Relaxed structures: Cs2Ge2Cl3Br3

Shear strain was applied to Cs2Ge2Cl3Br3 between [001] and [010]. The strain is the decrease of the right angle between them, in hundredths of a radian. Indices refer to the conventional cell of the ordered crystal (Cm). On the cubic axes of the simpler crystal in which Cl and Br aren't told apart, [001] is of the type <100> and [010] is of the type <110>. Only the atoms relaxed in the strained cells.

Cs2Ge2Cl3Br3 (Cm), relaxed in LDA (GPAW):
{"group": "Cm", "cell": {"a": 7.472, "b": 7.462, "c": 10.522, "beta": 90.32}, "sites": [["Br", "2a", 0.0068, 0.5, 0.9965], ["Br", "4b", 0.2521, 0.25, 0.7409], ["Cl", "2a", 0.0025, 0.5, 0.4936], ["Cl", "4b", 0.2643, 0.2369, 0.2545], ["Cs", "2a", 0.0006, 0, 0.4893], ["Cs", "2a", 0.0042, 0, 0.0072], ["Ge", "2a", 0.0004, 0.5, 0.7451], ["Ge", "2a", 0.4887, 0, 0.2593]]}

Cs2Ge2Cl3Br3 (Cm), +0.75% shear strain between [001] and [010], relaxed in LDA (GPAW):
10
Lattice="-0.0377 -3.7285 -3.7355 -0.0099 3.7283 -3.7355 10.5272 0.0397 -0.0047" pbc="T T T"
Cl 5.171 0.02 -3.756
Br 10.466 0.034 -3.791
Ge 2.707 0.015 -3.652
Ge 7.822 0.028 -3.742
Cl 2.665 -1.754 -1.974
Cl 2.669 1.782 -1.977
Br 7.781 -1.838 -1.888
Br 7.794 1.892 -1.886
Cs 0.076 -0.002 -0.031
Cs 5.151 0.02 -0.007

Cs2Ge2Cl3Br3 (Cm), +1.5% shear strain between [001] and [010], relaxed in LDA (GPAW):
10
Lattice="-0.0516 -3.7285 -3.7354 0.004 3.7282 -3.7355 10.5272 0.0794 -0.0047" pbc="T T T"
Cl 5.171 0.04 -3.756
Br 10.465 0.068 -3.791
Ge 2.708 0.029 -3.652
Ge 7.822 0.057 -3.742
Cl 2.664 -1.739 -1.972
Cl 2.671 1.796 -1.979
Br 7.775 -1.811 -1.889
Br 7.801 1.918 -1.885
Cs 0.075 -0.005 -0.032
Cs 5.151 0.041 -0.008

Cs2Ge2Cl3Br3 (Cm), +2.25% shear strain between [001] and [010], relaxed in LDA (GPAW):
10
Lattice="-0.0655 -3.7286 -3.7354 0.0179 3.7281 -3.7355 10.5272 0.1191 -0.0047" pbc="T T T"
Cl 5.17 0.06 -3.756
Br 10.465 0.101 -3.791
Ge 2.709 0.044 -3.651
Ge 7.823 0.086 -3.742
Cl 2.663 -1.724 -1.97
Cl 2.673 1.811 -1.98
Br 7.768 -1.784 -1.89
Br 7.807 1.945 -1.884
Cs 0.074 -0.008 -0.033
Cs 5.151 0.061 -0.008
